Relaxed structures: InGa5N6

In InGa5N6, one N atom in 18 (site 1 of 6) was replaced by C, O or As. All runs used one cell of 36 atoms, in which the atoms and the lattice relaxed.

C substituting for N (site 1 of 6) in InGa5N6 (P3m1), 1 in 18, relaxed in PBE:
{"group": "P31m", "cell": {"a": 5.673, "c": 16.154}, "sites": [["C", "1a", 0, 0, 0.7013], ["Ga", "1a", 0, 0, 0.1767], ["Ga", "1a", 0, 0, 0.5004], ["Ga", "1a", 0, 0, 0.823], ["Ga", "2b", "1/3", "2/3", 0.1772], ["Ga", "2b", "1/3", "2/3", 0.4988], ["Ga", "2b", "1/3", "2/3", 0.8235], ["Ga", "3c", 0, 0.3317, 0.6607], ["Ga", "3c", 0, 0.3328, 0.3382], ["In", "3c", 0, 0.3342, 0.9993], ["N", "1a", 0, 0, 0.0558], ["N", "1a", 0, 0, 0.3773], ["N", "2b", "1/3", "2/3", 0.0566], ["N", "2b", "1/3", "2/3", 0.3763], ["N", "2b", "1/3", "2/3", 0.7009], ["N", "3c", 0, 0.3329, 0.2157], ["N", "3c", 0, 0.3358, 0.8649], ["N", "3c", 0, 0.336, 0.5375]]}

O substituting for N (site 1 of 6) in InGa5N6 (P3m1), 1 in 18, relaxed in PBE:
{"group": "P31m", "cell": {"a": 5.685, "c": 16.185}, "sites": [["Ga", "1a", 0, 0, 0.1764], ["Ga", "1a", 0, 0, 0.4989], ["Ga", "1a", 0, 0, 0.8291], ["Ga", "2b", "1/3", "2/3", 0.1767], ["Ga", "2b", "1/3", "2/3", 0.4983], ["Ga", "2b", "1/3", "2/3", 0.8249], ["Ga", "3c", 0, 0.333, 0.3375], ["Ga", "3c", 0, 0.3457, 0.6597], ["In", "3c", 0, 0.3339, 0.0005], ["N", "1a", 0, 0, 0.0564], ["N", "1a", 0, 0, 0.3779], ["N", "2b", "1/3", "2/3", 0.0568], ["N", "2b", "1/3", "2/3", 0.3775], ["N", "2b", "1/3", "2/3", 0.7008], ["N", "3c", 0, 0.3327, 0.539], ["N", "3c", 0, 0.3329, 0.861], ["N", "3c", 0, 0.3331, 0.2164], ["O", "1a", 0, 0, 0.6989]]}

As substituting for N (site 1 of 6) in InGa5N6 (P3m1), 1 in 18, relaxed in PBE:
{"group": "P31m", "cell": {"a": 5.753, "c": 16.301}, "sites": [["As", "1a", 0, 0, 0.7], ["Ga", "1a", 0, 0, 0.1756], ["Ga", "1a", 0, 0, 0.5005], ["Ga", "1a", 0, 0, 0.8426], ["Ga", "2b", "1/3", "2/3", 0.1784], ["Ga", "2b", "1/3", "2/3", 0.492], ["Ga", "2b", "1/3", "2/3", 0.8265], ["Ga", "3c", 0, 0.3306, 0.336], ["Ga", "3c", 0, 0.3826, 0.6544], ["In", "3c", 0, 0.3383, 0.0048], ["N", "1a", 0, 0, 0.0552], ["N", "1a", 0, 0, 0.3775], ["N", "2b", "1/3", "2/3", 0.0593], ["N", "2b", "1/3", "2/3", 0.3719], ["N", "2b", "1/3", "2/3", 0.7018], ["N", "3c", 0, 0.3312, 0.2151], ["N", "3c", 0, 0.3413, 0.8697], ["N", "3c", 0, 0.3445, 0.5328]]}
